Computed properties of AlIn5As4Sb2 (C222)

This crystal was modelled from Ga3As2Sb (I-4m2; itself made from GaAs by substitution) by replacing Ga by In, then replacing 16.7% of the In by Al in an ordered pattern.

How was it computed?
PBEsol: plane-wave DFT (VASP), gave the structure
SevenNet-l3i5: machine-learned potential, relaxed for itself

Computing times, on virtual CPUs of a shared server
Method | k-points | One run
PBEsol (VASP) | 4×4×4 | 3.9 min on 1 CPU
SevenNet-l3i5 | n/a | under 1 s on 1 CPU
One run is the wall time to compute the 12-atom cell from scratch, at fixed geometry with those k-points, plus any analysis of its bands, orbitals and charges, which differs between methods.

Where are the atoms?
Orthorhombic, C222 (No. 21), with a = 6.166 Å, b = 18.456 Å, c = 6.171 Å
Al 2a (0, 0, 0)
In 2c (0, 1/2, 1/2), 4g (0, 0.3419, 0), 4h (0, 0.1554, 1/2)
As 8l (0.240, 0.0749, 0.238)
Sb 4k (1/4, 1/4, 0.745)

Al has 4 As at 2.50 Å.

What does the calculation predict?
Method | Formation energy (eV/atom) | Volume per atom (Å³) | Bulk modulus (GPa)
PBEsol | −0.166 | 29.26 | n/a
SevenNet-l3i5 | −0.226 | 30.68 | 47

It has no band gap in PBEsol.

What is known of its stability?
At 0 K, SevenNet-l3i5 finds no imaginary vibration in a supercell of 48 atoms.